Relaxed structures: LiNbIrIn

In LiNbIrIn, every In atom was replaced by Ga or Tl. Each began in the structure of LiNbIrIn, and the atoms and the lattice relaxed within its symmetry.

LiNbIrIn (F-43m), relaxed in LDA (ABINIT):
{"group": "F-43m", "cell": {"a": 6.244}, "sites": [["In", "4d", 0.25, 0.25, 0.75], ["Ir", "4b", 0, 0, 0.5], ["Li", "4a", 0, 0, 0], ["Nb", "4c", 0.25, 0.25, 0.25]]}

LiNbIrIn (F-43m), relaxed in BLYP (SIESTA):
{"group": "F-43m", "cell": {"a": 6.456}, "sites": [["In", "4d", 0.25, 0.25, 0.75], ["Ir", "4b", 0, 0, 0.5], ["Li", "4a", 0, 0, 0], ["Nb", "4c", 0.25, 0.25, 0.25]]}

LiNbIrGa (F-43m), relaxed in LDA (ABINIT):
{"group": "F-43m", "cell": {"a": 6.048}, "sites": [["Ga", "4d", 0.25, 0.25, 0.75], ["Ir", "4b", 0, 0, 0.5], ["Li", "4a", 0, 0, 0], ["Nb", "4c", 0.25, 0.25, 0.25]]}

LiNbIrTl (F-43m), relaxed in LDA (ABINIT):
{"group": "F-43m", "cell": {"a": 6.295}, "sites": [["Ir", "4b", 0, 0, 0.5], ["Li", "4a", 0, 0, 0], ["Nb", "4c", 0.25, 0.25, 0.25], ["Tl", "4d", 0.25, 0.25, 0.75]]}

LiNbIrTl (F-43m), relaxed in BLYP (SIESTA):
{"group": "F-43m", "cell": {"a": 6.525}, "sites": [["Ir", "4b", 0, 0, 0.5], ["Li", "4a", 0, 0, 0], ["Nb", "4c", 0.25, 0.25, 0.25], ["Tl", "4d", 0.25, 0.25, 0.75]]}
